Computed properties of K2LaReN4 (I-4)

The starting structure is a calculated one from the Alexandria database (agm004786979).

Structure relaxed by r2SCAN in the program VASP. Relaxed separately: the hybrid HSE06 (VASP) and PBEsol (Quantum ESPRESSO).

Computing times, on virtual CPUs of a shared Intel Xeon server
Method | k-points | One run
r2SCAN (VASP) | 6×6×6 | not given
PBEsol (Quantum ESPRESSO) | 6×6×6 | 2.6 min on 6 CPUs
TM (VASP) | 6×6×6 | not given
mBJ (VASP) | 6×6×6 | not given
HSE06 (VASP) | 3×3×3 | not given
HSEsol (VASP) | 3×3×3 | not given
RPA@r2SCAN (VASP) | n/a | not given
One run is the wall time to compute the 8-atom cell from scratch, at fixed geometry with those k-points, plus any analysis of its bands, orbitals and charges, which differs between methods. Semilocal runs correct the energies, forces and stresses of HSE06 (VASP) for a coarse k-mesh, and a single run's time leaves them out. The RPA's time for a cell covers about twenty starts of its program, on the primitive cell and several k-meshes, which count as one run.

A machine-learned potential finds that this structure, once disturbed, distorts and gains at least 27 meV per atom. Spin-orbit coupling is left out of the properties listed below, though the crystal holds Re. The HSE06 k-mesh is coarse, which can put its gap about 0.05 eV off.

data_K2LaReN4
_symmetry_space_group_name_H-M 'I-4'
_symmetry_Int_Tables_number 82
_cell_length_a 6.2
_cell_length_b 6.2
_cell_length_c 8.384
_cell_angle_alpha 90
_cell_angle_beta 90
_cell_angle_gamma 90
loop_
_atom_site_label
_atom_site_fract_x
_atom_site_fract_y
_atom_site_fract_z
N1 0.1479 0.3036 0.3703
K1 0 0 0
K2 0.5 0 0.25
La1 0 0 0.5
Re1 0 0.5 0.25

K has 4 N at 2.73 to 3.05 Å; La has 4 N at 2.36 Å; Re has 4 N at 1.83 Å.

Band gap (eV): r2SCAN gives 2.29, HSE06 gives 3.00, PBEsol gives 2.02
Formation energy (eV/atom): r2SCAN gives −0.758, HSE06 gives −0.583, PBEsol gives −0.662
Volume per atom (Å³): r2SCAN gives 20.14, HSE06 gives 20.59, PBEsol gives 19.90
Harmonic-mean electron mass (m_e): r2SCAN gives 0.955, PBEsol gives 0.900
Harmonic-mean hole mass (m_e): r2SCAN gives 2.47, HSE06 gives 2.32, PBEsol gives 2.53

In r2SCAN the gap is indirect; the valence edge is mainly N p.

At 0 K, the machine-learned potential PET-OMat-S finds it unstable, with imaginary vibration in a supercell of 64 atoms (down to 32i cm⁻¹). The RPA's numerical error is about 5 meV per atom in a crystal with a clear gap and 15 in one without, or at times three times that, so it doesn't resolve smaller differences. In RPA@r2SCAN (VASP), at the r2SCAN geometry, this crystal's formation energy from the elements is −0.545 eV/atom.